Computed properties of BaAg3Si (I4mm)

BaAg3Si was modelled from BaAg3Sn (Fmm2) by replacing Sn by Pb, then replacing Pb by Si.

Method
Structure relaxed by PBEsol in our DFT code. Relaxed separately: the hybrid HSE06 (our DFT code), the machine-learned potential PET-OMAD-S and r2SCAN (GPAW).

Computing times, on virtual CPUs of a shared AMD EPYC server
Method | k-points | One run
PBEsol (our DFT code) | 9×9×9 | 40 s on 1 CPU
r2SCAN (GPAW) | 9×9×9 | not given
HSE06 (our DFT code) | 7×7×7 | 79 s on 4 CPUs
PET-OMAD-S | n/a | under 1 s on 1 CPU
One run is the wall time to compute the 5-atom cell from scratch, at fixed geometry with those k-points, plus any analysis of its bands, orbitals and charges, which differs between methods.

HSE06 tends to make a metal's bands too wide and its moments too large, so a GGA is often nearer to measurement. The density of states is a broadened average over interpolated bands, and can be 20% or more from the value at the Fermi level itself.

Structure
data_BaAg3Si
_symmetry_space_group_name_H-M 'I4mm'
_symmetry_Int_Tables_number 107
_cell_length_a 4.697
_cell_length_b 4.697
_cell_length_c 10.094
_cell_angle_alpha 90
_cell_angle_beta 90
_cell_angle_gamma 90
loop_
_atom_site_label
_atom_site_fract_x
_atom_site_fract_y
_atom_site_fract_z
Ag1 0 0 0.6093
Ag2 0 0.5 0.2662
Si1 0 0 0.3586
Ba1 0 0 0.0055

Properties
Formation energy (eV/atom): PBEsol gives −0.224, HSE06 gives −0.198, PET-OMAD-S gives −0.208, r2SCAN gives −0.217
Volume per atom (Å³): PBEsol gives 22.27, HSE06 gives 23.63, PET-OMAD-S gives 22.31, r2SCAN gives 23.32
Bulk modulus (GPa): PBEsol gives 68, HSE06 gives 56, PET-OMAD-S gives 65
Density of states at E_F (states/eV per atom): PBEsol gives 0.38, HSE06 gives 0.30, r2SCAN gives 0.36
Shear modulus (GPa): PBEsol gives 21, HSE06 gives 24, PET-OMAD-S gives 21
Debye temperature from elasticity (K): PBEsol gives 202, HSE06 gives 215, PET-OMAD-S gives 204
Highest phonon at Γ (cm⁻¹): PBEsol gives 275, HSE06 gives 266, PET-OMAD-S gives 271, r2SCAN gives 264

It has no band gap in PBEsol. It has none in HSE06 either. r2SCAN-L in the program VASP has no result, as it failed a test of convergence.

Stability
At 0 K, PBEsol finds no imaginary vibration at the zone centre.